Relaxed structures: Mg2SiGeO6

One point defect at a time was put into Mg2SiGeO6: Mg vacancy (6-fold site); Mg vacancy (4-fold site). The perfect cell has 30 atoms. Its lattice was held, and the atoms relaxed.

Mg2SiGeO6 (P1), relaxed in r2SCAN (VASP):
30
Lattice="1.325 -2.8873 -5.6816 6.484 1.4437 0.1507 -1.325 -5.7746 5.6816" pbc="T T T"
Mg 6.369 -1.444 -4.36
O 7.42 -2.888 -3.998
O 4.835 -4.331 -3.039
O 4.835 -1.444 -3.039
O 2.767 -5.775 -2.198
O 2.767 -2.887 -2.198
Ge 4.568 -5.775 -1.799
Ge 4.568 -2.888 -1.799
O 0.717 -4.331 -1.342
O 0.717 -1.443 -1.342
Si 1.527 -5.774 -1.067
Si 1.527 -2.887 -1.067
O 4.654 -4.331 -0.637
O 4.654 -1.444 -0.637
O 2.07 -5.774 0.439
O 2.07 -2.887 0.439
O 2.07 0.001 0.439
Mg 5.044 -4.332 1.322
Mg 5.044 -1.444 1.322
Mg 1.468 -7.217 1.709
O 6.095 -5.775 1.684
Mg 1.468 -4.33 1.709
O 6.095 -2.888 1.684
Mg 1.468 -1.443 1.709
O 3.51 -4.331 2.642
O 1.442 -5.775 3.484
Ge 3.243 -5.775 3.882
O -0.608 -4.331 4.34
Si 0.202 -5.774 4.615
O 3.329 -4.331 5.045

Mg2SiGeO6 (P1), relaxed in PBEsol (VASP):
30
Lattice="1.339 -2.8984 -5.7134 6.453 1.4492 0.1283 -1.339 -5.7967 5.7134" pbc="T T T"
Mg 6.344 -1.45 -4.404
O 7.395 -2.899 -4.037
O 4.819 -4.347 -3.069
O 4.819 -1.449 -3.069
O 2.759 -5.797 -2.221
O 2.759 -2.898 -2.221
Ge 4.571 -5.797 -1.818
Ge 4.571 -2.898 -1.818
O 0.692 -4.347 -1.357
O 0.692 -1.449 -1.357
Si 1.52 -5.797 -1.081
Si 1.52 -2.898 -1.081
O 4.647 -4.348 -0.656
O 4.647 -1.449 -0.656
O 2.072 -5.797 0.433
O 2.072 -2.898 0.433
O 2.072 0 0.433
Mg 5.005 -4.348 1.31
Mg 5.005 -1.45 1.31
Mg 1.463 -7.246 1.711
O 6.056 -5.797 1.677
Mg 1.463 -4.347 1.711
O 6.056 -2.899 1.677
Mg 1.463 -1.449 1.711
O 3.48 -4.347 2.644
O 1.42 -5.797 3.492
Ge 3.232 -5.797 3.895
O -0.647 -4.347 4.357
Si 0.181 -5.797 4.633
O 3.308 -4.348 5.057

A neutral Mg vacancy (6-fold site) in Mg2SiGeO6 (P1), 30-atom cell, relaxed in r2SCAN (VASP):
29
Lattice="1.325 -2.8873 -5.6816 6.484 1.4437 0.1507 -1.325 -5.7746 5.6816" pbc="T T T"
O 7.349 -2.269 -4.154
Mg 2.849 -3.988 -3.895
O 4.958 -4.281 -3.011
O 4.871 -1.561 -2.838
O 2.825 -5.735 -2.294
O 2.83 -2.99 -1.946
Ge 4.574 -0.061 -1.822
Ge 4.626 -2.907 -1.607
O 0.755 -4.332 -1.352
O 0.784 -1.366 -1.39
O 0.794 -7.16 -1.29
Si 1.65 -5.734 -1.097
Si 1.5 -2.839 -0.991
O 4.799 -4.447 -0.593
O 4.722 -1.407 -0.484
O 2.307 -5.715 0.363
O 2.294 0.071 0.383
O 1.738 -2.757 0.589
Mg 3.652 -7.166 0.919
Mg 5.332 -4.664 1.362
Mg 5.246 -1.311 1.417
O 5.609 -6.604 1.561
Mg 1.53 -4.415 1.736
O 6.104 -2.985 1.693
O 3.646 -4.42 2.551
O 1.476 -5.699 3.459
Ge 3.341 -2.911 3.759
Si 0.291 -5.72 4.608
O 3.334 -4.342 4.916

A neutral Mg vacancy (6-fold site) in Mg2SiGeO6 (P1), 30-atom cell, relaxed in PBEsol (VASP):
29
Lattice="1.339 -2.8984 -5.7134 6.453 1.4492 0.1283 -1.339 -5.7967 5.7134" pbc="T T T"
O 7.338 -2.258 -4.225
O 6.907 -0.842 -4.138
Mg 2.862 -3.998 -3.918
O 4.945 -4.297 -3.04
O 4.852 -1.575 -2.865
O 2.818 -5.758 -2.324
O 2.82 -3.01 -1.956
Ge 4.577 -0.063 -1.841
Ge 4.628 -2.918 -1.62
O 0.725 -4.35 -1.378
O 0.76 -1.371 -1.416
O 0.77 -7.19 -1.312
Si 1.64 -5.756 -1.119
Si 1.482 -2.85 -1.003
O 4.79 -4.467 -0.607
O 4.719 -1.409 -0.499
O 2.29 -5.734 0.353
O 2.288 0.069 0.373
O 1.704 -2.762 0.589
Mg 3.631 -7.192 0.91
Mg 5.313 -4.692 1.355
Mg 5.227 -1.305 1.413
Mg 1.523 -4.43 1.74
O 6.061 -2.997 1.685
O 3.623 -4.443 2.552
O 1.456 -5.722 3.463
Ge 3.334 -2.923 3.773
Si 0.27 -5.744 4.621
O 3.317 -4.355 4.935

A neutral Mg vacancy (4-fold site) in Mg2SiGeO6 (P1), 30-atom cell, relaxed in r2SCAN (VASP):
29
Lattice="1.325 -2.8873 -5.6816 6.484 1.4437 0.1507 -1.325 -5.7746 5.6816" pbc="T T T"
O 1.043 -3.631 -4.194
O 1.076 -2.103 -4.166
O 4.879 -4.281 -3.008
O 4.817 -1.475 -2.923
O 2.747 -5.748 -2.237
O 2.797 -2.921 -2.069
Ge 4.61 -2.86 -1.661
O 0.668 -4.351 -1.448
O 0.685 -1.422 -1.427
Si 1.504 -5.778 -1.103
Si 1.449 -2.884 -1.103
O 4.701 -4.395 -0.601
O 4.675 -1.386 -0.519
O 1.904 -5.764 0.441
O 2.165 -0.025 0.367
O 1.768 -2.865 0.468
Mg 5.114 -4.642 1.348
Mg 5.129 -1.124 1.391
Mg 1.692 -7.279 1.698
Mg 1.357 -4.342 1.742
O 5.93 -2.894 1.672
Mg 1.606 -1.362 1.743
O 3.506 -4.381 2.556
O 1.391 -5.787 3.41
Ge 3.288 -2.92 3.833
Ge 3.22 -5.773 3.894
O -0.614 -4.339 4.322
Si 0.195 -5.782 4.589
O 3.312 -4.318 4.985

A neutral Mg vacancy (4-fold site) in Mg2SiGeO6 (P1), 30-atom cell, relaxed in PBEsol (VASP):
29
Lattice="1.339 -2.8984 -5.7134 6.453 1.4492 0.1283 -1.339 -5.7967 5.7134" pbc="T T T"
O 1.056 -3.641 -4.244
O 1.079 -2.134 -4.166
O 4.873 -4.294 -3.035
O 4.816 -1.481 -2.945
O 2.735 -5.767 -2.266
O 2.794 -2.935 -2.083
Ge 4.619 -2.87 -1.671
O 0.64 -4.363 -1.473
O 0.661 -1.422 -1.451
Si 1.493 -5.797 -1.122
Si 1.437 -2.889 -1.119
O 4.695 -4.416 -0.615
O 4.666 -1.387 -0.528
O 1.895 -5.783 0.432
O 2.165 -0.019 0.358
O 1.743 -2.871 0.463
Mg 5.086 -4.678 1.342
Mg 5.109 -1.13 1.389
Mg 1.681 -7.304 1.7
Mg 1.35 -4.357 1.746
O 5.886 -2.917 1.66
Mg 1.598 -1.363 1.745
O 3.474 -4.402 2.555
O 1.366 -5.811 3.415
Ge 3.28 -2.93 3.844
Ge 3.204 -5.794 3.911
O -0.655 -4.354 4.334
Si 0.172 -5.801 4.606
O 3.289 -4.33 5.001
